Relaxed structures: YLaSb2Te2

One point defect at a time was put into YLaSb2Te2: Sb vacancy; Te interstitial. The perfect cell has 24 atoms. Its lattice was held, and the atoms relaxed.

A neutral Sb vacancy in YLaSb2Te2 (P4mm), 24-atom cell, relaxed in PBEsol (Quantum ESPRESSO):
{"group": "Imm2", "cell": {"a": 8.575, "b": 8.575, "c": 18.691}, "sites": [["La", "4d", 0, 0.2503, 0.8863], ["La", "4d", 0, 0.2534, 0.3867], ["Sb", "2a", 0, 0, 0.7467], ["Sb", "2b", 0, 0.5, 0.2462], ["Sb", "2b", 0, 0.5, 0.7471], ["Sb", "8e", 0.2414, 0.2403, 0.2461], ["Te", "4c", 0.2485, 0, 0.441], ["Te", "4c", 0.2499, 0.5, 0.4412], ["Te", "4d", 0, 0.2456, 0.0675], ["Te", "4d", 0, 0.2483, 0.5654], ["Y", "4c", 0.2424, 0.5, 0.6124], ["Y", "4c", 0.2496, 0.5, 0.1139]]}

A neutral Te interstitial in YLaSb2Te2 (P4mm), 24-atom cell, relaxed in PBEsol (Quantum ESPRESSO):
25
Lattice="-8.5752 0 0 0 0 -8.5752 -4.2876 -9.3454 4.2876" pbc="T T T"
Sb -6.528 -0.008 -8.481
La -2.17 -2.593 -6.346
La -6.49 -2.511 -6.346
Sb -4.322 -0.112 -6.346
Sb -0.101 -0.043 -6.346
Sb -6.496 -9.277 -4.174
Te -8.61 -3.691 -4.224
Sb -6.528 -0.008 -4.21
Te -4.289 -3.323 -4.094
Y -4.279 -6.933 -4.048
Y -8.855 -6.925 -3.764
Te -6.465 -5.91 -2.058
Te -10.959 -5.731 -2.058
La -6.552 -2.59 -2.058
La -2.089 -2.441 -2.058
Sb -4.386 -0.101 -2.058
Y -8.855 -6.925 -0.352
Y -4.279 -6.933 -0.068
Te -4.289 -3.323 -0.022
Sb -6.496 -9.277 0.057
Te -8.61 -3.691 0.108
Sb -4.331 -9.237 2.23
Te -7.859 -6.57 2.23
Te -10.835 -5.937 2.23
Te -5.391 -5.474 2.23
